ScNiCr2O6 (R3)

ScNiCr2O6 was derived from ScVCr2O6 (R3) by replacing V by Ni.

Structure relaxed by r2SCAN in the program VASP. Relaxed separately: PBEsol (VASP) and the machine-learned potential MACE-MPA-0.

Computing times, on virtual CPUs of a shared Intel Xeon server
Method | k-points | One run
r2SCAN (VASP) | 8×8×8 | 3.6 min on 16 CPUs
PBEsol (VASP) | 8×8×8 | 3.1 min on 4 CPUs
MS-PBEl (VASP) | 8×8×8 | 7.8 min on 8 CPUs
LAK (VASP) | 8×8×8 | 20 min on 8 CPUs
HSE06 (VASP) | 5×5×5 | 2.3 h on 16 CPUs
MACE-MPA-0 | n/a | under 1 s on 1 CPU
One run is the wall time to compute the 10-atom cell from scratch, at fixed geometry with those k-points, plus any analysis of its bands, orbitals and charges, which differs between methods.

r2SCAN often misses the gap of magnetic compounds like this one. Optical values are for the mean permittivity over polarisations, from direct transitions, broadened by 0.1 eV or more, and lack excitons, local fields and phonons. They have a k-mesh of their own (12×12×12), which can leave them a few per cent off. In tests on transparent crystals, the index at 589 nm was typically 11% too high in PBEsol and 6% too high in r2SCAN. Where d or f shells are partly filled, semilocal DFT can put their empty levels several eV too low, or make an insulator a metal, and the spectrum is then far off. In tests on known crystals, the index and extinction at 193 nm were typically 0.1 off, and at times 0.6. Bulk ScNiCr2O6 was computed with parallel spins. At its relaxed geometry under PBEsol, the lower of two antiparallel starts ends about 65 meV per magnetic atom lower, so the moment, gap and stability given are not the ground state's.

The crystal is trigonal (R3). Its primitive cell in POSCAR format:
ScNiCr2O6
1.0
2.5301 1.4607 4.52
-2.5301 1.4607 4.52
0 -2.9215 4.52
O Sc Ni Cr
6 1 1 2
Direct
0.5725 0.9086 0.186
0.9086 0.186 0.5725
0.186 0.5725 0.9086
0.4213 0.0776 0.6713
0.0776 0.6713 0.4213
0.6713 0.4213 0.0776
0.0031 0.0031 0.0031
0.4908 0.4908 0.4908
0.7959 0.7959 0.7959
0.2905 0.2905 0.2905

Property | r2SCAN | PBEsol | MACE-MPA-0
Formation energy (eV/atom) | −2.410 | −2.099 | n/a
Spin moment per atom (μB) | 0.70 | 0.70 | n/a
Volume per atom (Å³) | 10.02 | 9.83 | 10.43
Reflectance at 589 nm (%) | 18.4 | 25.3 | n/a
Refractive index at 589 nm | 2.49 | 2.80 | n/a
Extinction coefficient at 193 nm | 1.30 | 1.37 | n/a

It has no band gap in r2SCAN. PBEsol+DMFT in the program w2dynamics has no result, as it moved more charge than its fixed density allows.

At 0 K, MACE-MPA-0 finds no imaginary vibration in a supercell of 80 atoms.